Relaxed structures: Ni3Cu2Al

One point defect at a time was put into Ni3Cu2Al: Al vacancy; Ni-on-Al antisite; H interstitial. The perfect cell has 36 atoms. Its lattice was held, and the atoms relaxed.

Ni3Cu2Al (P-3), relaxed in r2SCAN:
{"group": "P-3", "cell": {"a": 4.999, "c": 6.168}, "sites": [["Al", "2d", "1/3", "2/3", 0.3495], ["Cu", "1a", 0, 0, 0], ["Cu", "3e", 0, 0.5, 0], ["Ni", "6g", 0.1647, 0.3297, 0.6675]]}

Ni3Cu2Al (started in P-3), relaxed in PBEsol:
{"group": "P-3m1", "cell": {"a": 4.99, "c": 6.152}, "sites": [["Al", "2d", "1/3", "2/3", 0.6507], ["Cu", "1a", 0, 0, 0], ["Cu", "3e", 0, 0.5, 0], ["Ni", "6i", 0.1648, 0.3295, 0.3321]]}

Ni3Cu2Al (P-3), relaxed in r2SCAN+rVV10:
{"group": "P-3", "cell": {"a": 4.984, "c": 6.147}, "sites": [["Al", "2d", "1/3", "2/3", 0.6509], ["Cu", "1a", 0, 0, 0], ["Cu", "3e", 0, 0.5, 0], ["Ni", "6g", 0.1647, 0.835, 0.3323]]}

A neutral Al vacancy in Ni3Cu2Al (P-3), 36-atom cell, spin-polarized, relaxed in r2SCAN:
{"group": "R3", "cell": {"a": 8.659, "c": 18.504}, "sites": [["Al", "3a", 0, 0, 0.4489], ["Al", "3a", 0, 0, 0.7837], ["Al", "9b", 0.0018, 0.3342, 0.5511], ["Cu", "9b", 0.0017, 0.1676, 0.6669], ["Cu", "9b", 0.0019, 0.6677, 0.0001], ["Cu", "9b", 0.1651, 0.0011, 0.0022], ["Cu", "9b", 0.1664, 0.4993, 0.9989], ["Ni", "9b", 0, 0.5015, 0.111], ["Ni", "9b", 0.0005, 0.8364, 0.2187], ["Ni", "9b", 0.0015, 0.8317, 0.89], ["Ni", "9b", 0.0025, 0.5023, 0.7778], ["Ni", "9b", 0.1656, 0.6688, 0.2222], ["Ni", "9b", 0.1657, 0.8296, 0.7781]]}

A neutral Al vacancy in Ni3Cu2Al (P-3), 36-atom cell, spin-polarized, relaxed in PBEsol:
{"group": "R3", "cell": {"a": 8.643, "c": 18.455}, "sites": [["Al", "3a", 0, 0, 0.1172], ["Al", "3a", 0, 0, 0.7825], ["Al", "9b", 0.0017, 0.3342, 0.8842], ["Cu", "9b", 0.0018, 0.1677, 0.0002], ["Cu", "9b", 0.0019, 0.6677, 0.3334], ["Cu", "9b", 0.1652, 0.0011, 0.3356], ["Cu", "9b", 0.1664, 0.4992, 0.3323], ["Ni", "9b", 0, 0.5015, 0.444], ["Ni", "9b", 0.0005, 0.8361, 0.5526], ["Ni", "9b", 0.0016, 0.8317, 0.2237], ["Ni", "9b", 0.0022, 0.5022, 0.1108], ["Ni", "9b", 0.1652, 0.8296, 0.1111], ["Ni", "9b", 0.1654, 0.6689, 0.5559]]}

A neutral Al vacancy in Ni3Cu2Al (P-3), 36-atom cell, spin-polarized, relaxed in r2SCAN+rVV10:
{"group": "R3", "cell": {"a": 8.632, "c": 18.442}, "sites": [["Al", "3a", 0, 0, 0.4488], ["Al", "3a", 0, 0, 0.7836], ["Al", "9b", 0.002, 0.3343, 0.5512], ["Cu", "9b", 0.0019, 0.1677, 0.6669], ["Cu", "9b", 0.0019, 0.6676, 0], ["Cu", "9b", 0.1649, 0.0011, 0.0023], ["Cu", "9b", 0.1664, 0.4992, 0.9989], ["Ni", "9b", 0, 0.5016, 0.111], ["Ni", "9b", 0.0005, 0.8366, 0.2186], ["Ni", "9b", 0.0016, 0.8317, 0.8901], ["Ni", "9b", 0.003, 0.5025, 0.7778], ["Ni", "9b", 0.1657, 0.6689, 0.2223], ["Ni", "9b", 0.166, 0.8293, 0.7781]]}

A neutral Ni-on-Al antisite in Ni3Cu2Al (P-3), 36-atom cell, spin-polarized, relaxed in r2SCAN:
{"group": "R3", "cell": {"a": 8.659, "c": 18.504}, "sites": [["Al", "3a", 0, 0, 0.4496], ["Al", "3a", 0, 0, 0.7832], ["Al", "9b", 0.0021, 0.3339, 0.5512], ["Cu", "9b", 0.0012, 0.6668, 0.9997], ["Cu", "9b", 0.0012, 0.1672, 0.6668], ["Cu", "9b", 0.1658, 0.0004, 0.0007], ["Cu", "9b", 0.1665, 0.4993, 0.9999], ["Ni", "3a", 0, 0, 0.1143], ["Ni", "9b", 0.0002, 0.8344, 0.2209], ["Ni", "9b", 0.0012, 0.8318, 0.8892], ["Ni", "9b", 0.0027, 0.5025, 0.778], ["Ni", "9b", 0.165, 0.8316, 0.4443], ["Ni", "9b", 0.1654, 0.6681, 0.2224], ["Ni", "9b", 0.1661, 0.8298, 0.7778]]}

A neutral Ni-on-Al antisite in Ni3Cu2Al (P-3), 36-atom cell, spin-polarized, relaxed in PBEsol:
{"group": "R3", "cell": {"a": 8.643, "c": 18.455}, "sites": [["Al", "3a", 0, 0, 0.1168], ["Al", "3a", 0, 0, 0.7832], ["Al", "9b", 0.0017, 0.3339, 0.8843], ["Cu", "9b", 0.0012, 0.1673, 0.0002], ["Cu", "9b", 0.0013, 0.6667, 0.3331], ["Cu", "9b", 0.1656, 0.0005, 0.3342], ["Cu", "9b", 0.1665, 0.4993, 0.3332], ["Ni", "3a", 0, 0, 0.4476], ["Ni", "9b", 0, 0.8341, 0.5545], ["Ni", "9b", 0.0002, 0.5017, 0.444], ["Ni", "9b", 0.001, 0.8316, 0.2229], ["Ni", "9b", 0.0027, 0.5024, 0.1109], ["Ni", "9b", 0.1653, 0.6681, 0.5561], ["Ni", "9b", 0.1658, 0.8297, 0.1108]]}

A neutral Ni-on-Al antisite in Ni3Cu2Al (P-3), 36-atom cell, spin-polarized, relaxed in r2SCAN+rVV10:
{"group": "R3", "cell": {"a": 8.632, "c": 18.442}, "sites": [["Al", "3a", 0, 0, 0.4495], ["Al", "3a", 0, 0, 0.7831], ["Al", "9b", 0.002, 0.3339, 0.5513], ["Cu", "9b", 0.0012, 0.6668, 0.9997], ["Cu", "9b", 0.0012, 0.1672, 0.6669], ["Cu", "9b", 0.1657, 0.0004, 0.0007], ["Cu", "9b", 0.1665, 0.4993, 0.9999], ["Ni", "3a", 0, 0, 0.1142], ["Ni", "9b", 0.0002, 0.8344, 0.2209], ["Ni", "9b", 0.0012, 0.8318, 0.8892], ["Ni", "9b", 0.0028, 0.5026, 0.7779], ["Ni", "9b", 0.165, 0.8316, 0.4443], ["Ni", "9b", 0.1654, 0.6681, 0.2225], ["Ni", "9b", 0.1662, 0.8298, 0.7777]]}

A neutral H interstitial in Ni3Cu2Al (P-3), 36-atom cell, relaxed in r2SCAN:
{"group": "R-3", "cell": {"a": 8.659, "c": 18.504}, "sites": [["Al", "18f", 0.0002, 0.3351, 0.4496], ["Cu", "3a", 0, 0, 0], ["Cu", "6c", 0, 0, 0.3325], ["Cu", "9e", 0, 0.5, 0], ["Cu", "18f", 0, 0.4992, 0.6664], ["H", "3b", 0, 0, 0.5], ["Ni", "18f", 0.0001, 0.1679, 0.5569], ["Ni", "18f", 0.0003, 0.1649, 0.2222], ["Ni", "18f", 0.0006, 0.8357, 0.1107]]}

A neutral H interstitial in Ni3Cu2Al (P-3), 36-atom cell, relaxed in PBEsol:
{"group": "R-3", "cell": {"a": 8.643, "c": 18.455}, "sites": [["Al", "18f", 0.0002, 0.335, 0.4496], ["Cu", "3a", 0, 0, 0], ["Cu", "6c", 0, 0, 0.3325], ["Cu", "9e", 0, 0.5, 0], ["Cu", "18f", 0.0001, 0.4992, 0.6664], ["H", "3b", 0, 0, 0.5], ["Ni", "18f", 0.0001, 0.1679, 0.5571], ["Ni", "18f", 0.0003, 0.1648, 0.2223], ["Ni", "18f", 0.0006, 0.8357, 0.1106]]}

A neutral H interstitial in Ni3Cu2Al (P-3), 36-atom cell, relaxed in r2SCAN+rVV10:
{"group": "R-3", "cell": {"a": 8.632, "c": 18.442}, "sites": [["Al", "18f", 0.0002, 0.3351, 0.4495], ["Cu", "3a", 0, 0, 0], ["Cu", "6c", 0, 0, 0.3325], ["Cu", "9e", 0, 0.5, 0], ["Cu", "18f", 0, 0.4992, 0.6664], ["H", "3b", 0, 0, 0.5], ["Ni", "18f", 0.0001, 0.1679, 0.557], ["Ni", "18f", 0.0003, 0.1649, 0.2222], ["Ni", "18f", 0.0006, 0.8357, 0.1106]]}
